Relaxed structures: TiSiO4

Biaxial strain was applied to TiSiO4 in the (001) plane. Positive strain is tensile. Indices refer to the conventional cell of the ordered crystal (Cmmm). The atoms and the rest of the lattice relaxed, so that the only stress is the imposed one.

TiSiO4 (Cmmm), -3% biaxial strain in the (001) plane, relaxed in LDA (VASP):
{"group": "Cmmm", "cell": {"a": 6.008, "b": 6.055, "c": 2.826}, "sites": [["O", "4g", 0.2111, 0, 0], ["O", "4j", 0, 0.3146, 0.5], ["Si", "2b", 0, 0.5, 0], ["Ti", "2d", 0, 0, 0.5]]}

TiSiO4 (Cmmm), -1.5% biaxial strain in the (001) plane, relaxed in LDA (VASP):
{"group": "Cmmm", "cell": {"a": 6.101, "b": 6.148, "c": 2.796}, "sites": [["O", "4g", 0.211, 0, 0], ["O", "4j", 0, 0.3152, 0.5], ["Si", "2b", 0, 0.5, 0], ["Ti", "2d", 0, 0, 0.5]]}

TiSiO4 (Cmmm), +1.5% biaxial strain in the (001) plane, relaxed in LDA (VASP):
{"group": "Cmmm", "cell": {"a": 6.287, "b": 6.335, "c": 2.747}, "sites": [["O", "4g", 0.2096, 0, 0], ["O", "4j", 0, 0.3175, 0.5], ["Si", "2b", 0, 0.5, 0], ["Ti", "2d", 0, 0, 0.5]]}

TiSiO4 (Cmmm), +3% biaxial strain in the (001) plane, relaxed in LDA (VASP):
{"group": "Cmmm", "cell": {"a": 6.38, "b": 6.429, "c": 2.727}, "sites": [["O", "4g", 0.2083, 0, 0], ["O", "4j", 0, 0.3191, 0.5], ["Si", "2b", 0, 0.5, 0], ["Ti", "2d", 0, 0, 0.5]]}

TiSiO4 (Cmmm), +3% biaxial strain in the (001) plane, other dimensions held, relaxed in LDA (VASP):
{"group": "Cmmm", "cell": {"a": 6.38, "b": 6.429, "c": 2.77}, "sites": [["O", "4g", 0.2075, 0, 0], ["O", "4j", 0, 0.3193, 0.5], ["Si", "2b", 0, 0.5, 0], ["Ti", "2d", 0, 0, 0.5]]}
